Crystal record: Re4S3Se3Te2 (P3m1)

Re4S3Se3Te2 was built from W4S3Se3Te2 (P3m1; itself made from WSe2 by substitution) by replacing W by Re.

Method
rev-vdW-DF2: plane-wave DFT (VASP), gave the structure

Computing times, on virtual CPUs of a shared AMD EPYC server
Method | k-points | One run
rev-vdW-DF2 (VASP) | 11×11×1 | 7.6 min on 8 CPUs
One run is the wall time to compute the 12-atom cell from scratch, at fixed geometry with those k-points, plus any analysis of its bands, orbitals and charges, which differs between methods.

A machine-learned potential finds that this structure, once disturbed, distorts and gains at least 56 meV per atom. The formation energy's elemental references include the S8 molecule. The density of states is a broadened average over interpolated bands, and can be 20% or more from the value at the Fermi level itself. The spins were started parallel, and another order may lie lower.

Structure
Trigonal, P3m1 (No. 156), with a = 3.299 Å, c = 25.916 Å
S 1c (2/3, 1/3, 0.1731), 1c (2/3, 1/3, 0.0600), 1b (1/3, 2/3, 0.9453)
Se 1b (1/3, 2/3, 0.2911), 1c (2/3, 1/3, 0.7061), 1b (1/3, 2/3, 0.8239)
Te 1b (1/3, 2/3, 0.4317), 1c (2/3, 1/3, 0.5658)
Re 1c (2/3, 1/3, 0.3536), 1b (1/3, 2/3, 0.1165), 1c (2/3, 1/3, 0.8899), 1b (1/3, 2/3, 0.6431)

Properties
Property | rev-vdW-DF2
Formation energy (eV/atom) | −0.106
Spin moment per atom (μB) | 0.03
Volume per atom (Å³) | 20.35
Density of states within 0.4 eV of E_F (states/eV per atom) | 0.83

It has no band gap in rev-vdW-DF2, and the states at the Fermi level are mainly Re d.